Tetragonal Y4AgAuMg2 from first principles

Y4AgAuMg2 was built from Y2AuZn (Fm-3m) by replacing Zn by Mg, then making a 1 + 1 superlattice of Au and Ag (001) planes.

How was it computed?
We optimised the atoms and lattice with plane-wave r2SCAN in VASP, keeping the symmetry. We then ran the hybrid HSE06 (VASP) on the result. For comparison we relaxed it with PBEsol (VASP) and the machine-learned potential PET-OMat-S.

Computing times, on virtual CPUs of a shared AMD EPYC server
Method | k-points | One run
r2SCAN (VASP) | 7×7×5 | not given
r2SCAN (GPAW) | 7×7×5 | 2.8 min on 8 CPUs
PBEsol (VASP) | 7×7×5 | not given
MS-PBEl (VASP) | 7×7×5 | not given
LAK (VASP) | 7×7×5 | not given
HSE06 (VASP) | 6×6×6 | not given
PET-OMat-S | n/a | under 1 s on 1 CPU
One run is the wall time to compute the 8-atom cell from scratch, at fixed geometry with those k-points, plus any analysis of its bands, orbitals and charges, which differs between methods. HSE06 (VASP) takes its exact exchange from every second k-point along each axis.

HSE06 tends to make a metal's bands too wide and its moments too large, so a GGA is often nearer to measurement. The density of states is a broadened average over interpolated bands, and can be 20% or more from the value at the Fermi level itself.

Where are the atoms?
The crystal is tetragonal (P4/mmm). Its primitive cell in extended XYZ format, in Å:
8
Lattice="5.2256 0 0 0 5.2256 0 0 0 7.3637" pbc="T T T"
Mg 2.613 2.613 0
Mg 0 0 3.682
Y 0 2.613 1.863
Y 2.613 0 5.501
Y 2.613 0 1.863
Y 0 2.613 5.501
Ag 0 0 0
Au 2.613 2.613 3.682

What does the calculation predict?
Property | Method and value
Formation energy (eV/atom) | r2SCAN gives −0.329, PBEsol gives −0.296, PET-OMat-S gives −0.314
Volume per atom (Å³) | r2SCAN gives 25.13, PBEsol gives 24.20, PET-OMat-S gives 25.25
Bulk modulus (GPa) | PET-OMat-S gives 54
Density of states within 0.4 eV of E_F (states/eV per atom) | r2SCAN gives 0.81, HSE06 gives 0.61, PBEsol gives 1.02

It has no band gap in r2SCAN. It has none in HSE06 either.

What is known of its stability?
At 0 K, PET-OMat-S finds no imaginary vibration in a supercell of 64 atoms.